Relaxed structures: NbCrN

In NbCrN, every Nb atom was replaced by Mo, Ta or W. Each began in the structure of NbCrN, and the atoms and the lattice relaxed within its symmetry.

NbCrN (P4/nmm), relaxed in LDA (VASP):
{"group": "P4/nmm", "origin": 2, "cell": {"a": 3.001, "c": 7.235}, "sites": [["Cr", "2c", 0.25, 0.25, 0.916], ["N", "2c", 0.25, 0.25, 0.6404], ["Nb", "2c", 0.25, 0.25, 0.324]]}

NbCrN (P4/nmm), relaxed in SCAN (VASP):
{"group": "P4/nmm", "origin": 2, "cell": {"a": 3.02, "c": 7.372}, "sites": [["Cr", "2c", 0.25, 0.25, 0.9165], ["N", "2c", 0.25, 0.25, 0.6384], ["Nb", "2c", 0.25, 0.25, 0.3193]]}

MoCrN (P4/nmm), unstable to distortion according to a learned potential, relaxed in r2SCAN (our DFT code):
{"group": "P4/nmm", "origin": 2, "cell": {"a": 2.953, "c": 7.267}, "sites": [["Cr", "2c", 0.25, 0.25, 0.9055], ["Mo", "2c", 0.25, 0.25, 0.3204], ["N", "2c", 0.25, 0.25, 0.6321]]}

MoCrN (P4/nmm), unstable to distortion according to a learned potential, relaxed in PBEsol (our DFT code):
{"group": "P4/nmm", "origin": 2, "cell": {"a": 2.943, "c": 7.195}, "sites": [["Cr", "2c", 0.25, 0.25, 0.9051], ["Mo", "2c", 0.25, 0.25, 0.324], ["N", "2c", 0.25, 0.25, 0.6333]]}

MoCrN (P4/nmm), unstable to distortion according to a learned potential, relaxed in LDA (VASP):
{"group": "P4/nmm", "origin": 2, "cell": {"a": 2.925, "c": 7.148}, "sites": [["Cr", "2c", 0.25, 0.25, 0.9066], ["Mo", "2c", 0.25, 0.25, 0.3238], ["N", "2c", 0.25, 0.25, 0.633]]}

MoCrN (P4/nmm), unstable to distortion according to a learned potential, relaxed in OFR2 (VASP):
{"group": "P4/nmm", "origin": 2, "cell": {"a": 2.947, "c": 7.232}, "sites": [["Cr", "2c", 0.25, 0.25, 0.907], ["Mo", "2c", 0.25, 0.25, 0.3202], ["N", "2c", 0.25, 0.25, 0.6311]]}

MoCrN (P4/nmm), unstable to distortion according to a learned potential, relaxed in SCAN (VASP):
{"group": "P4/nmm", "origin": 2, "cell": {"a": 2.944, "c": 7.271}, "sites": [["Cr", "2c", 0.25, 0.25, 0.9065], ["Mo", "2c", 0.25, 0.25, 0.3182], ["N", "2c", 0.25, 0.25, 0.6309]]}

MoCrN (P4/nmm), unstable to distortion according to a learned potential, relaxed in HSE06 (our DFT code):
{"group": "P4/nmm", "origin": 2, "cell": {"a": 2.928, "c": 7.227}, "sites": [["Cr", "2c", 0.25, 0.25, 0.905], ["Mo", "2c", 0.25, 0.25, 0.3197], ["N", "2c", 0.25, 0.25, 0.6304]]}

MoCrN (P4/nmm), unstable to distortion according to a learned potential, relaxed in HSE12s (our DFT code):
{"group": "P4/nmm", "origin": 2, "cell": {"a": 2.916, "c": 7.213}, "sites": [["Cr", "2c", 0.25, 0.25, 0.9053], ["Mo", "2c", 0.25, 0.25, 0.3188], ["N", "2c", 0.25, 0.25, 0.6293]]}

TaCrN (P4/nmm), relaxed in OFR2 (VASP):
{"group": "P4/nmm", "origin": 2, "cell": {"a": 2.992, "c": 7.337}, "sites": [["Cr", "2c", 0.25, 0.25, 0.9157], ["N", "2c", 0.25, 0.25, 0.6329], ["Ta", "2c", 0.25, 0.25, 0.3187]]}

TaCrN (P4/nmm), relaxed in SCAN (VASP):
{"group": "P4/nmm", "origin": 2, "cell": {"a": 2.982, "c": 7.367}, "sites": [["Cr", "2c", 0.25, 0.25, 0.9158], ["N", "2c", 0.25, 0.25, 0.6327], ["Ta", "2c", 0.25, 0.25, 0.3174]]}

TaCrN (P4/nmm), relaxed in HSE12s (our DFT code):
{"group": "P4/nmm", "origin": 2, "cell": {"a": 2.974, "c": 7.338}, "sites": [["Cr", "2c", 0.25, 0.25, 0.917], ["N", "2c", 0.25, 0.25, 0.6317], ["Ta", "2c", 0.25, 0.25, 0.3186]]}

WCrN (P4/nmm), unstable to distortion according to a learned potential, relaxed in r2SCAN (our DFT code):
{"group": "P4/nmm", "origin": 2, "cell": {"a": 2.951, "c": 7.306}, "sites": [["Cr", "2c", 0.25, 0.25, 0.9054], ["N", "2c", 0.25, 0.25, 0.6265], ["W", "2c", 0.25, 0.25, 0.3164]]}

WCrN (P4/nmm), unstable to distortion according to a learned potential, relaxed in PBEsol (our DFT code):
{"group": "P4/nmm", "origin": 2, "cell": {"a": 2.945, "c": 7.238}, "sites": [["Cr", "2c", 0.25, 0.25, 0.9049], ["N", "2c", 0.25, 0.25, 0.6278], ["W", "2c", 0.25, 0.25, 0.3192]]}

WCrN (P4/nmm), unstable to distortion according to a learned potential, relaxed in LDA (VASP):
{"group": "P4/nmm", "origin": 2, "cell": {"a": 2.932, "c": 7.188}, "sites": [["Cr", "2c", 0.25, 0.25, 0.9063], ["N", "2c", 0.25, 0.25, 0.6278], ["W", "2c", 0.25, 0.25, 0.3184]]}

WCrN (P4/nmm), unstable to distortion according to a learned potential, relaxed in OFR2 (VASP):
{"group": "P4/nmm", "origin": 2, "cell": {"a": 2.949, "c": 7.277}, "sites": [["Cr", "2c", 0.25, 0.25, 0.9069], ["N", "2c", 0.25, 0.25, 0.626], ["W", "2c", 0.25, 0.25, 0.3156]]}

WCrN (P4/nmm), unstable to distortion according to a learned potential, relaxed in SCAN (VASP):
{"group": "P4/nmm", "origin": 2, "cell": {"a": 2.936, "c": 7.291}, "sites": [["Cr", "2c", 0.25, 0.25, 0.9057], ["N", "2c", 0.25, 0.25, 0.6251], ["W", "2c", 0.25, 0.25, 0.3142]]}

WCrN (P4/nmm), unstable to distortion according to a learned potential, relaxed in HSE06 (our DFT code):
{"group": "P4/nmm", "origin": 2, "cell": {"a": 2.934, "c": 7.275}, "sites": [["Cr", "2c", 0.25, 0.25, 0.9054], ["N", "2c", 0.25, 0.25, 0.6254], ["W", "2c", 0.25, 0.25, 0.316]]}

WCrN (P4/nmm), unstable to distortion according to a learned potential, relaxed in HSE12s (our DFT code):
{"group": "P4/nmm", "origin": 2, "cell": {"a": 2.923, "c": 7.265}, "sites": [["Cr", "2c", 0.25, 0.25, 0.9059], ["N", "2c", 0.25, 0.25, 0.6246], ["W", "2c", 0.25, 0.25, 0.3153]]}

MoCrN (P4/nmm), held on the lattice of NbCrN, relaxed in r2SCAN (our DFT code):
{"group": "P4/nmm", "origin": 2, "cell": {"a": 3.009, "c": 7.357}, "sites": [["Cr", "2c", 0.25, 0.25, 0.9048], ["Mo", "2c", 0.25, 0.25, 0.3211], ["N", "2c", 0.25, 0.25, 0.6344]]}

MoCrN (P4/nmm), held on the lattice of NbCrN, relaxed in PBEsol (our DFT code):
{"group": "P4/nmm", "origin": 2, "cell": {"a": 2.999, "c": 7.268}, "sites": [["Cr", "2c", 0.25, 0.25, 0.9046], ["Mo", "2c", 0.25, 0.25, 0.3253], ["N", "2c", 0.25, 0.25, 0.6356]]}

MoCrN (P4/nmm), held on the lattice of NbCrN, relaxed in LDA (VASP):
{"group": "P4/nmm", "origin": 2, "cell": {"a": 3.001, "c": 7.236}, "sites": [["Cr", "2c", 0.25, 0.25, 0.9059], ["Mo", "2c", 0.25, 0.25, 0.3257], ["N", "2c", 0.25, 0.25, 0.6361]]}

MoCrN (P4/nmm), held on the lattice of NbCrN, relaxed in OFR2 (VASP):
{"group": "P4/nmm", "origin": 2, "cell": {"a": 2.999, "c": 7.311}, "sites": [["Cr", "2c", 0.25, 0.25, 0.9063], ["Mo", "2c", 0.25, 0.25, 0.321], ["N", "2c", 0.25, 0.25, 0.6331]]}

MoCrN (P4/nmm), held on the lattice of NbCrN, relaxed in SCAN (VASP):
{"group": "P4/nmm", "origin": 2, "cell": {"a": 3.02, "c": 7.372}, "sites": [["Cr", "2c", 0.25, 0.25, 0.9058], ["Mo", "2c", 0.25, 0.25, 0.3185], ["N", "2c", 0.25, 0.25, 0.6341]]}

MoCrN (P4/nmm), held on the lattice of NbCrN, relaxed in HSE06 (our DFT code):
{"group": "P4/nmm", "origin": 2, "cell": {"a": 2.987, "c": 7.315}, "sites": [["Cr", "2c", 0.25, 0.25, 0.9042], ["Mo", "2c", 0.25, 0.25, 0.3202], ["N", "2c", 0.25, 0.25, 0.6325]]}

MoCrN (P4/nmm), held on the lattice of NbCrN, relaxed in HSE12s (our DFT code):
{"group": "P4/nmm", "origin": 2, "cell": {"a": 2.976, "c": 7.31}, "sites": [["Cr", "2c", 0.25, 0.25, 0.9046], ["Mo", "2c", 0.25, 0.25, 0.3193], ["N", "2c", 0.25, 0.25, 0.6313]]}
